Crystal record: NiSn2 (Fmmm)

This crystal was derived from FeSn2 (I4/mcm) by replacing Fe by Ni.

Method
Structure relaxed by PBEsol in the program VASP. Also run on that structure: r2SCAN (VASP). Relaxed separately: the machine-learned potential SevenNet-0.

Computing times, on virtual CPUs of a shared Intel Xeon server
Method | k-points | One run
PBEsol (VASP) | 8×8×4 | 2.3 min on 8 CPUs
r2SCAN (VASP) | 8×8×4 | 5.5 min on 12 CPUs
SevenNet-0 | n/a | under 1 s on 1 CPU
One run is the wall time to compute the 12-atom cell from scratch, at fixed geometry with those k-points, plus any analysis of its bands, orbitals and charges, which differs between methods.

The relaxed crystal lies within 0.1 Å of the higher symmetry I4/mcm. In a test of crystals so near a higher symmetry, about one in twenty had stopped over 1 meV per atom short of its minimum. The properties listed below are for a state with no moment on Ni. The density of states is a broadened average over interpolated bands, and can be 20% or more from the value at the Fermi level itself.

Properties
Method | Formation energy (eV/atom) | Volume per atom (Å³) | Bulk modulus (GPa) | Density of states within 0.4 eV of E_F (states/eV per atom)
PBEsol | −0.205 | 18.47 | n/a | 0.46
SevenNet-0 | −0.170 | 19.09 | 103 | n/a
r2SCAN | n/a | n/a | n/a | 0.42

It has no band gap in PBEsol.

Stability
At 0 K, SevenNet-0 finds no imaginary vibration in a supercell of 48 atoms.

Structure
{"space_group": "Fmmm (No. 69)", "abc_angstrom": [5.496, 8.952, 9.009], "angles": [90, 90, 90], "sites": [["Ni", "8f", 0.25, 0.25, 0.25], ["Sn", "8i", 0, 0, 0.1668], ["Sn", "8h", 0, 0.3329, 0]]}